Cubic Mg2AgSb from first principles

Mg2AgSb was modelled from Ca2AgSb (Fm-3m) by replacing Ca by Mg.

r2SCAN: meta-GGA DFT (VASP), gave the structure
PBEsol: plane-wave DFT (VASP), relaxed for itself
PET-MAD-S 1.6: machine-learned potential, relaxed for itself
LDA: plane-wave DFT (Quantum ESPRESSO), relaxed for itself

Computing times, on virtual CPUs of a shared Intel Xeon server
Method | k-points | One run
r2SCAN (VASP) | 7×7×7 | not given
r2SCAN (GPAW) | 7×7×7 | 1.8 min on 2 CPUs
PBEsol (VASP) | 7×7×7 | not given
LDA (Quantum ESPRESSO) | 7×7×7 | not given
mBJ (VASP) | 7×7×7 | not given
TASK (GPAW) | 7×7×7 | 62 s on 2 CPUs
sX-LDA (VASP) | 4×4×4 | not given
HSE06 (VASP) | 4×4×4 | not given
PET-MAD-S 1.6 | n/a | under 1 s on 1 CPU
One run is the wall time to compute the 4-atom cell from scratch, at fixed geometry with those k-points, plus any analysis of its bands, orbitals and charges, which differs between methods.

Formation energy (eV/atom): r2SCAN gives −0.114, PBEsol gives −0.148, PET-MAD-S 1.6 gives −0.133, LDA gives −0.152
Volume per atom (Å³): r2SCAN gives 21.24, PBEsol gives 20.92, PET-MAD-S 1.6 gives 21.00, LDA gives 20.09
Bulk modulus (GPa): PBEsol gives 57, LDA gives 63
Shear modulus (GPa): PBEsol gives 22, LDA gives 23
Debye temperature from elasticity (K): PBEsol gives 240, LDA gives 245
Highest TO phonon at Γ (cm⁻¹): r2SCAN gives 189, PBEsol gives 196, PET-MAD-S 1.6 gives 195, LDA gives 201

It has no band gap in r2SCAN.

At 0 K, r2SCAN finds no imaginary vibration at the zone centre, though PET-MAD-S 1.6 finds it unstable against strain.

The crystal is cubic (Fm-3m). Its primitive cell in fractional coordinates:
a, b, c = 4.935, 4.935, 4.935 Å; α, β, γ = 60°, 60°, 60°
Mg 0.25 0.25 0.25
Mg 0.75 0.75 0.75
Ag 0 0 0
Sb 0.5 0.5 0.5